Relaxed structures: YZr4Ru5

Films of YZr4Ru5 with (110) faces were cut to different thicknesses. Each has the bulk's composition, and bare surfaces. The in-plane lattice was held at the bulk's, and all atoms relaxed.

YZr4Ru5 (P4/mmm), relaxed in PBEsol:
{"group": "P4/mmm", "cell": {"a": 3.25, "c": 16.388}, "sites": [["Ru", "1d", 0.5, 0.5, 0.5], ["Ru", "2h", 0.5, 0.5, 0.1123], ["Ru", "2h", 0.5, 0.5, 0.305], ["Y", "1a", 0, 0, 0], ["Zr", "2g", 0, 0, 0.2033], ["Zr", "2g", 0, 0, 0.4014]]}

The (110) surface of YZr4Ru5 (P4/mmm), 4.6 Å film, relaxed in r2SCAN:
20
Lattice="16.5187 0 0 0 4.6404 0 0 0 15.2981" pbc="T T F"
Y 0 2.32 6.361
Zr 3.384 2.32 6.508
Zr 6.637 2.32 6.505
Zr 9.882 2.32 6.505
Zr 13.135 2.32 6.508
Ru 1.898 0 6.712
Ru 5.047 0 6.712
Ru 8.259 0 6.716
Ru 11.471 0 6.712
Ru 14.621 0 6.712
Ru 1.898 2.32 8.586
Ru 5.047 2.32 8.586
Ru 8.259 2.32 8.582
Ru 11.471 2.32 8.586
Ru 14.621 2.32 8.586
Zr 3.384 0 8.791
Zr 6.637 0 8.794
Zr 9.882 0 8.794
Zr 13.135 0 8.791
Y 0 0 8.937

The (110) surface of YZr4Ru5 (P4/mmm), 4.6 Å film, relaxed in PBEsol:
20
Lattice="16.3877 0 0 0 4.596 0 0 0 15.2981" pbc="T T F"
Y 0 2.298 6.368
Zr 3.354 2.298 6.508
Zr 6.583 2.298 6.509
Zr 9.804 2.298 6.509
Zr 13.034 2.298 6.508
Ru 1.869 0 6.728
Ru 5.001 0 6.72
Ru 8.194 0 6.724
Ru 11.387 0 6.72
Ru 14.519 0 6.728
Ru 1.869 2.298 8.57
Ru 5.001 2.298 8.578
Ru 8.194 2.298 8.574
Ru 11.387 2.298 8.578
Ru 14.519 2.298 8.57
Zr 3.354 0 8.79
Zr 6.583 0 8.789
Zr 9.804 0 8.789
Zr 13.034 0 8.79
Y 0 0 8.93

The (110) surface of YZr4Ru5 (P4/mmm), 6.9 Å film, relaxed in r2SCAN:
30
Lattice="16.5187 0 0 0 4.6404 0 0 0 17.5963" pbc="T T F"
Y 0 2.32 6.229
Zr 3.376 2.32 6.538
Zr 6.64 2.32 6.491
Zr 9.879 2.32 6.491
Zr 13.142 2.32 6.538
Ru 1.896 0 6.594
Ru 5.034 0 6.647
Ru 8.259 0 6.649
Ru 11.485 0 6.647
Ru 14.623 0 6.594
Y 0 0 8.798
Zr 3.354 0 8.798
Zr 6.636 0 8.798
Zr 9.883 0 8.798
Zr 13.164 0 8.798
Ru 1.81 2.32 8.798
Ru 5.039 2.32 8.798
Ru 8.259 2.32 8.798
Ru 11.48 2.32 8.798
Ru 14.709 2.32 8.798
Ru 5.034 0 10.95
Ru 8.259 0 10.947
Ru 11.485 0 10.95
Ru 1.896 0 11.002
Ru 14.623 0 11.002
Zr 3.376 2.32 11.058
Zr 6.64 2.32 11.105
Zr 9.879 2.32 11.105
Zr 13.142 2.32 11.058
Y 0 2.32 11.368

The (110) surface of YZr4Ru5 (P4/mmm), 6.9 Å film, relaxed in PBEsol:
30
Lattice="16.3877 0 0 0 4.596 0 0 0 17.5963" pbc="T T F"
Y 0 2.298 6.247
Zr 6.587 2.298 6.502
Zr 9.801 2.298 6.502
Ru 1.871 0 6.62
Ru 14.517 0 6.62
Zr 3.346 2.298 6.552
Zr 13.042 2.298 6.552
Ru 4.994 0 6.662
Ru 8.194 0 6.665
Ru 11.394 0 6.662
Y 0 0 8.798
Zr 3.328 0 8.798
Zr 6.583 0 8.798
Zr 9.805 0 8.798
Zr 13.059 0 8.798
Ru 1.788 2.298 8.798
Ru 4.998 2.298 8.798
Ru 8.194 2.298 8.798
Ru 11.39 2.298 8.798
Ru 14.6 2.298 8.798
Ru 4.994 0 10.934
Ru 8.194 0 10.931
Ru 11.394 0 10.934
Ru 1.871 0 10.976
Ru 14.517 0 10.976
Zr 3.346 2.298 11.045
Zr 13.042 2.298 11.045
Zr 6.587 2.298 11.094
Zr 9.801 2.298 11.094
Y 0 2.298 11.35

The (110) surface of YZr4Ru5 (P4/mmm), 9.2 Å film, relaxed in r2SCAN:
40
Lattice="16.5187 0 0 0 4.6404 0 0 0 19.8944" pbc="T T F"
Y 0 2.32 6.195
Zr 3.39 2.32 6.53
Zr 6.639 2.32 6.491
Zr 9.879 2.32 6.491
Zr 13.128 2.32 6.53
Ru 1.912 0 6.593
Ru 14.607 0 6.593
Ru 5.038 0 6.684
Ru 8.259 0 6.687
Ru 11.48 0 6.684
Y 0 0 8.717
Ru 1.814 2.32 8.748
Ru 14.705 2.32 8.748
Zr 3.341 0 8.789
Zr 6.628 0 8.784
Zr 9.89 0 8.784
Zr 13.178 0 8.789
Ru 5.026 2.32 8.78
Ru 8.259 2.32 8.777
Ru 11.492 2.32 8.78
Ru 1.814 0 11.146
Ru 5.026 0 11.114
Ru 8.259 0 11.117
Ru 11.492 0 11.114
Ru 14.705 0 11.146
Zr 3.341 2.32 11.106
Zr 6.628 2.32 11.11
Zr 9.89 2.32 11.11
Zr 13.178 2.32 11.106
Y 0 2.32 11.177
Ru 5.038 2.32 13.211
Ru 8.259 2.32 13.207
Ru 11.48 2.32 13.211
Ru 1.912 2.32 13.302
Ru 14.607 2.32 13.302
Zr 3.39 0 13.364
Zr 6.639 0 13.403
Zr 9.879 0 13.403
Zr 13.128 0 13.364
Y 0 0 13.699

The (110) surface of YZr4Ru5 (P4/mmm), 9.2 Å film, relaxed in PBEsol:
40
Lattice="16.3877 0 0 0 4.596 0 0 0 19.8944" pbc="T T F"
Y 0 2.298 6.228
Zr 6.585 2.298 6.514
Zr 9.803 2.298 6.514
Ru 1.883 0 6.631
Ru 14.504 0 6.631
Zr 3.358 2.298 6.553
Zr 13.03 2.298 6.553
Ru 4.995 0 6.707
Ru 8.194 0 6.711
Ru 11.393 0 6.707
Y 0 0 8.732
Zr 3.314 0 8.801
Zr 6.575 0 8.794
Zr 9.812 0 8.794
Zr 13.074 0 8.801
Ru 1.793 2.298 8.756
Ru 4.984 2.298 8.785
Ru 8.194 2.298 8.783
Ru 11.404 2.298 8.785
Ru 14.595 2.298 8.756
Ru 1.793 0 11.138
Ru 4.984 0 11.109
Ru 8.194 0 11.111
Ru 11.404 0 11.109
Ru 14.595 0 11.138
Zr 3.314 2.298 11.094
Zr 6.575 2.298 11.1
Zr 9.812 2.298 11.1
Zr 13.074 2.298 11.094
Y 0 2.298 11.162
Ru 4.995 2.298 13.187
Ru 8.194 2.298 13.184
Ru 11.393 2.298 13.187
Zr 3.358 0 13.341
Zr 13.03 0 13.341
Ru 1.883 2.298 13.263
Ru 14.504 2.298 13.263
Zr 6.585 0 13.381
Zr 9.803 0 13.381
Y 0 0 13.666
